Trigonal Sc3HfGa2C2 from first principles

This crystal was built from Sc3HfSn2C2 (P3m1) by replacing Sn by Ga.

We optimised the atoms and lattice with plane-wave r2SCAN in our DFT code, keeping the symmetry. We then ran the hybrid HSE06 (our DFT code) on the result. For comparison we relaxed it with PBEsol (our DFT code) and the machine-learned potential SevenNet-l3i5.

Computing times, on virtual CPUs of a shared AMD EPYC server
Method | k-points | One run
r2SCAN (our DFT code) | 12×12×3 | 75 s on 1 CPU
PBEsol (our DFT code) | 12×12×3 | 43 s on 1 CPU
LAK (VASP) | 12×12×3 | not given
mBEEF (VASP) | 12×12×3 | not given
HSE06 (our DFT code) | 10×10×3 | 68 s on 6 CPUs
SevenNet-l3i5 | n/a | under 1 s on 1 CPU
One run is the wall time to compute the 8-atom cell from scratch, at fixed geometry with those k-points, plus any analysis of its bands, orbitals and charges, which differs between methods.

The formation energy's elemental references include diamond-cubic C. HSE06 tends to make a metal's bands too wide and its moments too large, so a GGA is often nearer to measurement. The density of states is a broadened average over interpolated bands, and can be 20% or more from the value at the Fermi level itself.

The crystal is trigonal (P3m1). Its primitive cell in fractional coordinates:
a, b, c = 3.3, 3.3, 14.328 Å; α, β, γ = 90°, 90°, 120°
C 0.6667 0.3333 0.4187
C 0.6667 0.3333 0.9116
Sc 0 0 0.0064
Sc 0 0 0.3329
Sc 0.3333 0.6667 0.5053
Ga 0 0 0.6691
Ga 0.3333 0.6667 0.1662
Hf 0.3333 0.6667 0.8304

At 0 K, SevenNet-l3i5 finds it unstable, with imaginary vibration in a supercell of 32 atoms (down to 66i cm⁻¹).

Formation energy (eV/atom): r2SCAN gives −0.730, PBEsol gives −0.633, SevenNet-l3i5 gives −0.648
Volume per atom (Å³): r2SCAN gives 16.89, PBEsol gives 16.50, SevenNet-l3i5 gives 17.09
Bulk modulus (GPa): PBEsol gives 106, SevenNet-l3i5 gives 96
Density of states at E_F (states/eV per atom): r2SCAN gives 0.41, HSE06 gives 0.33, PBEsol gives 0.52
Shear modulus (GPa): PBEsol gives 69, SevenNet-l3i5 gives 53
Debye temperature from elasticity (K): PBEsol gives 440, SevenNet-l3i5 gives 389
Highest phonon at Γ (cm⁻¹): PBEsol gives 551, SevenNet-l3i5 gives 572

It has no band gap in r2SCAN, and the states at the Fermi level are mainly Sc d and Ga p. It has none in HSE06 either.